Monoclinic MgZn2HgSSe3 from first principles

MgZn2HgSSe3 was derived from Cd3HgSSe3 (Pm; itself made from CdSe by substitution) by replacing Cd by Mg, then replacing 66.7% of the Mg by Zn in an ordered pattern.

Method
VASP relaxed the cell in PBEsol, with PBE PAW potentials (Mg, S, Zn, Se, Hg), a 450 eV cutoff, Gaussian smearing of 0.02 eV. That geometry also served for the hybrid HSE06 (VASP). A copy was also relaxed with the machine-learned potential MACE-MPA-0.

Computing times, on virtual CPUs of a shared Intel Xeon server
Method | k-points | One run
PBEsol (VASP) | 4×6×4 | not given
r2SCAN (GPAW) | 4×6×4 | 5.2 min on 8 CPUs
HSE06 (VASP) | 2×4×2 | not given
MACE-MPA-0 | n/a | under 1 s on 1 CPU
One run is the wall time to compute the 8-atom cell from scratch, at fixed geometry with those k-points, plus any analysis of its bands, orbitals and charges, which differs between methods.

Spin-orbit coupling is left out of the properties listed below, though the crystal holds Hg. The formation energy's elemental references include the S8 molecule.

Structure
data_MgZn2HgSSe3
_symmetry_space_group_name_H-M 'Pm'
_symmetry_Int_Tables_number 6
_cell_length_a 6.691
_cell_length_b 4.046
_cell_length_c 7.088
_cell_angle_alpha 90
_cell_angle_beta 90.2
_cell_angle_gamma 90
loop_
_atom_site_label
_atom_site_fract_x
_atom_site_fract_y
_atom_site_fract_z
S1 0.1002 0 0.3229
Se1 0.1371 0.5 0.8456
Se2 0.641 0.5 0.1516
Se3 0.6224 0 0.6807
Zn1 0.5014 0.5 0.8361
Zn2 0.0068 0.5 0.1695
Mg1 0.0079 0 0.66
Hg1 0.4798 0 0.3336

Stability
At 0 K, PBEsol finds no imaginary vibration at the zone centre.

Properties
Property | PBEsol | HSE06 | MACE-MPA-0
Band gap (eV) | 0.64 | 1.73 | n/a
Formation energy (eV/atom) | −0.690 | n/a | −0.723
Volume per atom (Å³) | 23.99 | n/a | 25.30
Bulk modulus (GPa) | 59 | n/a | 50
Harmonic-mean electron mass (m_e) | 0.084 | n/a | n/a

In PBEsol the gap is direct; the valence edge is mainly Se p; the conduction edge is mainly Se s, Hg s and Zn s.